Hexagonal Mg3Y3PdCu2 from first principles

The starting structure is a calculated one from the Open Quantum Materials Database.

VASP relaxed the cell in r2SCAN, with PBE PAW potentials (Mg, Cu, Y_sv, Pd), a 500 eV cutoff, Gaussian smearing of 0.1 eV. A copy was also relaxed with PBEsol (VASP) and the machine-learned potential SevenNet-0.

Computing times, on virtual CPUs of a shared Intel Xeon server
Method | k-points | One run
r2SCAN (VASP) | 5×5×8 | 3.1 min on 4 CPUs
PBEsol (VASP) | 5×5×8 | 2.8 min on 1 CPU
v2-sregTM (VASP) | 5×5×8 | 9 min on 1 CPU
SevenNet-0 | n/a | under 1 s on 1 CPU
One run is the wall time to compute the 9-atom cell from scratch, at fixed geometry with those k-points, plus any analysis of its bands, orbitals and charges, which differs between methods.

The density of states is a broadened average over interpolated bands, and can be 20% or more from the value at the Fermi level itself.

Property | r2SCAN | PBEsol | SevenNet-0
Formation energy (eV/atom) | −0.369 | −0.341 | −0.377
Volume per atom (Å³) | 21.50 | 20.88 | 21.54
Bulk modulus (GPa) | n/a | 68 | 60
Density of states at E_F (states/eV per atom) | 0.97 | 0.99 | n/a
Shear modulus (GPa) | n/a | 19 | 11
Debye temperature from elasticity (K) | n/a | 236 | 185
Highest phonon at Γ (cm⁻¹) | n/a | 288 | 231

It has no band gap in r2SCAN.

At 0 K, PBEsol finds no imaginary vibration at the zone centre.

data_Mg3Y3PdCu2
_symmetry_space_group_name_H-M 'P-62m'
_symmetry_Int_Tables_number 189
_cell_length_a 7.45
_cell_length_b 7.45
_cell_length_c 4.026
_cell_angle_alpha 90
_cell_angle_beta 90
_cell_angle_gamma 120
loop_
_atom_site_label
_atom_site_fract_x
_atom_site_fract_y
_atom_site_fract_z
Mg1 0 0.2426 0.5
Cu1 0.3333 0.6667 0.5
Y1 0 0.5863 0
Pd1 0 0 0